Relaxed structures: TiSiO4

In TiSiO4, every Ti atom was replaced by Zr or Hf. Each began in the structure of TiSiO4, and the atoms and the lattice relaxed within its symmetry.

TiSiO4 (Pnc2), relaxed in r2SCAN:
{"group": "Pnc2", "cell": {"a": 4.716, "b": 4.366, "c": 5.169}, "sites": [["O", "4c", 0.156, 0.2421, 0.8907], ["O", "4c", 0.3098, 0.7054, 0.6247], ["Si", "2a", 0, 0, 0.1549], ["Ti", "2b", 0.5, 0, 0.8144]]}

TiSiO4 (Pnc2), relaxed in PBEsol:
{"group": "Pnc2", "cell": {"a": 4.717, "b": 4.371, "c": 5.161}, "sites": [["O", "4c", 0.1568, 0.2417, 0.8916], ["O", "4c", 0.3107, 0.7057, 0.6244], ["Si", "2a", 0, 0, 0.1545], ["Ti", "2b", 0.5, 0, 0.8134]]}

ZrSiO4 (P4/nbm), relaxed in r2SCAN:
{"group": "P4/nbm", "origin": 2, "cell": {"a": 5.096, "c": 4.507}, "sites": [["O", "8m", 0.0776, 0.5776, 0.2439], ["Si", "2c", 0.25, 0.75, 0], ["Zr", "2b", 0.25, 0.25, 0.5]]}

HfSiO4 (P4/nbm), relaxed in r2SCAN:
{"group": "P4/nbm", "origin": 2, "cell": {"a": 5.064, "c": 4.498}, "sites": [["Hf", "2b", 0.25, 0.25, 0.5], ["O", "8m", 0.0768, 0.5768, 0.2452], ["Si", "2c", 0.25, 0.75, 0]]}

HfSiO4 (P4/nbm), relaxed in PBEsol:
{"group": "P4/nbm", "origin": 2, "cell": {"a": 5.046, "c": 4.505}, "sites": [["Hf", "2b", 0.25, 0.25, 0.5], ["O", "8m", 0.0751, 0.5751, 0.2461], ["Si", "2c", 0.25, 0.75, 0]]}

ZrSiO4 (Pnc2), held on the lattice of TiSiO4, relaxed in r2SCAN:
{"group": "Pnc2", "cell": {"a": 4.716, "b": 4.366, "c": 5.169}, "sites": [["O", "4c", 0.1613, 0.2319, 0.4099], ["O", "4c", 0.2919, 0.6845, 0.6101], ["Si", "2a", 0, 0, 0.1778], ["Zr", "2b", 0.5, 0, 0.7821]]}

ZrSiO4 (Pnc2), held on the lattice of TiSiO4, relaxed in PBEsol:
{"group": "Pnc2", "cell": {"a": 4.717, "b": 4.371, "c": 5.161}, "sites": [["O", "4c", 0.1617, 0.2324, 0.4118], ["O", "4c", 0.2935, 0.6849, 0.6095], ["Si", "2a", 0, 0, 0.1757], ["Zr", "2b", 0.5, 0, 0.7819]]}
